EuFe4Sn2 (Pnnm)

The starting structure is that of TmFe4Ge2 (Pnnm), with Tm replaced by Eu, and Ge replaced by Sn.

Method
VASP relaxed the atoms and the lattice in PBE+U, with PBE PAW potentials (Fe_pv, Sn_d, Eu), a 520 eV cutoff, Gaussian smearing of 0.1 eV, U = 6 eV on Eu f and 4×3×6 k-points along the computed cell's own vectors. The spins are collinear and spin–orbit coupling is left out, so no moment has an orbital part. An atom's moment is the part within a sphere round it, so the atoms' moments needn't add up to the cell's. In a test, such moments on V to Ni lay typically 0.2 to 0.4 μB from measured ordered moments. In a test, a search of spin orders like the one below ended with antiparallel spins for three in four known antiferromagnets, and with parallel ones for seven in eight ferromagnets.

Computing times, on virtual CPUs of a shared Intel Xeon server
Method | k-points | Work | Runs | Total CPU time
PBE+U (VASP) | 4×3×6 | 1 cell of 14 atoms, relaxed | 8 | 68 h
A total includes any relaxation, mostly from another method's geometry, and further runs for band edges, spin states, other properties or references, whose cells and meshes can differ.

The PBE+U formation energy is against the pure elements, each relaxed by the same method, and has no fitted corrections. In a test on known compounds, such values lay typically 0.05 eV per atom from measured enthalpies, and over 0.18 in one case of ten. It doesn't show whether the crystal is stable against other compounds.

Results
Property | Method and value
Net spin moment of the 14-atom cell | PBE+U gives 3.71 μB
Formation energy | PBE+U gives 0.019 eV/atom
Volume | PBE+U gives 18.53 Å³ per atom

In PBE+U the state given has antiparallel spins that don't cancel, and no gap or one of under 0.1 eV. Its spins started with sizes of 3 μB on Fe and 7 μB on Eu. The crystal was first relaxed from a start with the spin of Eu opposed to those of the 3d metals, and one other pattern of signs was then tried at that geometry. The first state is the one given. The other had parallel spins, with a net moment of 32.27 μB for this cell, and lay 17 meV per atom of Eu or Fe above it. An order that wasn't tried may lie lower. The relaxation kept the symmetry of the atoms and their starting spins. Any distortions of under 0.02 Å were then averaged out.

Structure
The crystal is orthorhombic, Pnnm (No. 58), with a = 7.452 Å, b = 8.328 Å, c = 4.179 Å. These and the sites are of the conventional cell, and the computed one has 14 atoms.

Element | Site | Position | Spin moment in PBE+U (μB)
Fe | 4g | 0.3823, 0.1074, 0 | 2.46
Fe | 4g | 0.0519, 0.3688, 0 | 2.26
Sn | 4g | 0.7541, 0.1969, 0 | −0.13
Eu | 2b | 0, 0, 1/2 | −6.75